Cs2AgScCl6 (P4/mmm)

Cs2AgScCl6 was modelled from Cs2LiGaCl6 (P4/mmm; itself made from CsPbBr3 by substitution) by replacing Li by Ag, then replacing Ga by Sc.

Method
We optimised the atoms and lattice with plane-wave PBEsol in VASP, keeping the symmetry. For comparison we relaxed it with the machine-learned potential SevenNet-0.

Computing times, on virtual CPUs of a shared server
Method | k-points | One run
PBEsol (VASP) | 6×6×3 | 4.8 min on 1 CPU
SevenNet-0 | n/a | under 1 s on 1 CPU
One run is the wall time to compute the 10-atom cell from scratch, at fixed geometry with those k-points, plus any analysis of its bands, orbitals and charges, which differs between methods.

Structure
data_Cs2AgScCl6
_symmetry_space_group_name_H-M 'P4/mmm'
_symmetry_Int_Tables_number 123
_cell_length_a 5.092
_cell_length_b 5.092
_cell_length_c 10.912
_cell_angle_alpha 90
_cell_angle_beta 90
_cell_angle_gamma 90
loop_
_atom_site_label
_atom_site_fract_x
_atom_site_fract_y
_atom_site_fract_z
Ag1 0.5 0.5 0.5
Cl1 0 0.5 0
Cl2 0.5 0.5 0.2204
Cl3 0 0.5 0.5
Sc1 0.5 0.5 0
Cs1 0 0 0.2856

Cs has 8 Cl at 3.46 to 3.67 Å; Sc has 6 Cl at 2.41 to 2.55 Å; Ag has 6 Cl at 2.55 to 3.05 Å.

Stability
At 0 K, SevenNet-0 finds it unstable, with imaginary vibration in a supercell of 40 atoms (down to 50i cm⁻¹).

Properties
Property | Method and value
Formation energy (eV/atom) | PBEsol gives −1.788, SevenNet-0 gives −1.847
Volume per atom (Å³) | PBEsol gives 28.29, SevenNet-0 gives 30.96
Bulk modulus (GPa) | SevenNet-0 gives 20

It has no band gap in PBEsol.